Relaxed structures: Zr4Co7Ge6

In Zr4Co7Ge6, one Co atom in 14 (6-fold site) was replaced by Fe, Ni or Ir. All runs used one cell of 34 atoms, in which the atoms and the lattice relaxed.

Zr4Co7Ge6 (Im-3m), relaxed in r2SCAN:
{"group": "Im-3m", "cell": {"a": 7.826}, "sites": [["Co", "2a", 0, 0, 0], ["Co", "12d", 0, 0.25, 0.5], ["Ge", "12e", 0, 0, 0.32], ["Zr", "8c", 0.25, 0.25, 0.25]]}

Zr4Co7Ge6 (Im-3m), relaxed in HSE06:
{"group": "Im-3m", "cell": {"a": 7.79}, "sites": [["Co", "2a", 0, 0, 0], ["Co", "12d", 0, 0.25, 0.5], ["Ge", "12e", 0, 0, 0.32], ["Zr", "8c", 0.25, 0.25, 0.25]]}

Zr4Co7Ge6 (Im-3m), relaxed in HISS:
{"group": "Im-3m", "cell": {"a": 7.751}, "sites": [["Co", "2a", 0, 0, 0], ["Co", "12d", 0, 0.25, 0.5], ["Ge", "12e", 0, 0, 0.3211], ["Zr", "8c", 0.25, 0.25, 0.25]]}

Fe substituting for Co (6-fold site) in Zr4Co7Ge6 (Im-3m), 1 in 14, relaxed in r2SCAN:
{"group": "Pm-3m", "cell": {"a": 7.821}, "sites": [["Co", "1b", 0.5, 0.5, 0.5], ["Co", "12h", 0, 0.2502, 0.5], ["Fe", "1a", 0, 0, 0], ["Ge", "6e", 0, 0, 0.3195], ["Ge", "6f", 0.1805, 0.5, 0.5], ["Zr", "8g", 0.2486, 0.2486, 0.2486]]}

Fe substituting for Co (6-fold site) in Zr4Co7Ge6 (Im-3m), 1 in 14, relaxed in PBEsol:
{"group": "Pm-3m", "cell": {"a": 7.779}, "sites": [["Co", "1b", 0.5, 0.5, 0.5], ["Co", "12h", 0, 0.2502, 0.5], ["Fe", "1a", 0, 0, 0], ["Ge", "6e", 0, 0, 0.3181], ["Ge", "6f", 0.1818, 0.5, 0.5], ["Zr", "8g", 0.2488, 0.2488, 0.2488]]}

Fe substituting for Co (6-fold site) in Zr4Co7Ge6 (Im-3m), 1 in 14, relaxed in HSE06:
{"group": "Pm-3m", "cell": {"a": 7.786}, "sites": [["Co", "1b", 0.5, 0.5, 0.5], ["Co", "12h", 0, 0.2503, 0.5], ["Fe", "1a", 0, 0, 0], ["Ge", "6e", 0, 0, 0.32], ["Ge", "6f", 0.1806, 0.5, 0.5], ["Zr", "8g", 0.2483, 0.2483, 0.2483]]}

Fe substituting for Co (6-fold site) in Zr4Co7Ge6 (Im-3m), 1 in 14, relaxed in HISS:
{"group": "Pm-3m", "cell": {"a": 7.75}, "sites": [["Co", "1b", 0.5, 0.5, 0.5], ["Co", "12h", 0, 0.2503, 0.5], ["Fe", "1a", 0, 0, 0], ["Ge", "6e", 0, 0, 0.3221], ["Ge", "6f", 0.1794, 0.5, 0.5], ["Zr", "8g", 0.2481, 0.2481, 0.2481]]}

Ni substituting for Co (6-fold site) in Zr4Co7Ge6 (Im-3m), 1 in 14, relaxed in r2SCAN:
{"group": "Pm-3m", "cell": {"a": 7.837}, "sites": [["Co", "1b", 0.5, 0.5, 0.5], ["Co", "12h", 0, 0.2495, 0.5], ["Ge", "6e", 0, 0, 0.3223], ["Ge", "6f", 0.1793, 0.5, 0.5], ["Ni", "1a", 0, 0, 0], ["Zr", "8g", 0.2505, 0.2505, 0.2505]]}

Ni substituting for Co (6-fold site) in Zr4Co7Ge6 (Im-3m), 1 in 14, relaxed in PBEsol:
{"group": "Pm-3m", "cell": {"a": 7.794}, "sites": [["Co", "1b", 0.5, 0.5, 0.5], ["Co", "12h", 0, 0.2497, 0.5], ["Ge", "6e", 0, 0, 0.321], ["Ge", "6f", 0.1807, 0.5, 0.5], ["Ni", "1a", 0, 0, 0], ["Zr", "8g", 0.2506, 0.2506, 0.2506]]}

Ni substituting for Co (6-fold site) in Zr4Co7Ge6 (Im-3m), 1 in 14, relaxed in HSE06:
{"group": "Pm-3m", "cell": {"a": 7.804}, "sites": [["Co", "1b", 0.5, 0.5, 0.5], ["Co", "12h", 0, 0.248, 0.5], ["Ge", "6e", 0, 0, 0.3223], ["Ge", "6f", 0.1785, 0.5, 0.5], ["Ni", "1a", 0, 0, 0], ["Zr", "8g", 0.2506, 0.2506, 0.2506]]}

Ni substituting for Co (6-fold site) in Zr4Co7Ge6 (Im-3m), 1 in 14, relaxed in HISS:
{"group": "Pm-3m", "cell": {"a": 7.767}, "sites": [["Co", "1b", 0.5, 0.5, 0.5], ["Co", "12h", 0, 0.2476, 0.5], ["Ge", "6e", 0, 0, 0.3234], ["Ge", "6f", 0.1772, 0.5, 0.5], ["Ni", "1a", 0, 0, 0], ["Zr", "8g", 0.2509, 0.2509, 0.2509]]}

Ir substituting for Co (6-fold site) in Zr4Co7Ge6 (Im-3m), 1 in 14, relaxed in r2SCAN:
{"group": "Pm-3m", "cell": {"a": 7.847}, "sites": [["Co", "1b", 0.5, 0.5, 0.5], ["Co", "12h", 0, 0.2517, 0.5], ["Ge", "6e", 0, 0, 0.3261], ["Ge", "6f", 0.1809, 0.5, 0.5], ["Ir", "1a", 0, 0, 0], ["Zr", "8g", 0.2497, 0.2497, 0.2497]]}

Ir substituting for Co (6-fold site) in Zr4Co7Ge6 (Im-3m), 1 in 14, relaxed in PBEsol:
{"group": "Pm-3m", "cell": {"a": 7.806}, "sites": [["Co", "1b", 0.5, 0.5, 0.5], ["Co", "12h", 0, 0.2519, 0.5], ["Ge", "6e", 0, 0, 0.3255], ["Ge", "6f", 0.1824, 0.5, 0.5], ["Ir", "1a", 0, 0, 0], ["Zr", "8g", 0.2495, 0.2495, 0.2495]]}

Ir substituting for Co (6-fold site) in Zr4Co7Ge6 (Im-3m), 1 in 14, relaxed in HSE06:
{"group": "Pm-3m", "cell": {"a": 7.812}, "sites": [["Co", "1b", 0.5, 0.5, 0.5], ["Co", "12h", 0, 0.2524, 0.5], ["Ge", "6e", 0, 0, 0.3268], ["Ge", "6f", 0.1814, 0.5, 0.5], ["Ir", "1a", 0, 0, 0], ["Zr", "8g", 0.2489, 0.2489, 0.2489]]}

Ir substituting for Co (6-fold site) in Zr4Co7Ge6 (Im-3m), 1 in 14, relaxed in HISS:
{"group": "Pm-3m", "cell": {"a": 7.773}, "sites": [["Co", "1b", 0.5, 0.5, 0.5], ["Co", "12h", 0, 0.2526, 0.5], ["Ge", "6e", 0, 0, 0.3279], ["Ge", "6f", 0.1804, 0.5, 0.5], ["Ir", "1a", 0, 0, 0], ["Zr", "8g", 0.2486, 0.2486, 0.2486]]}
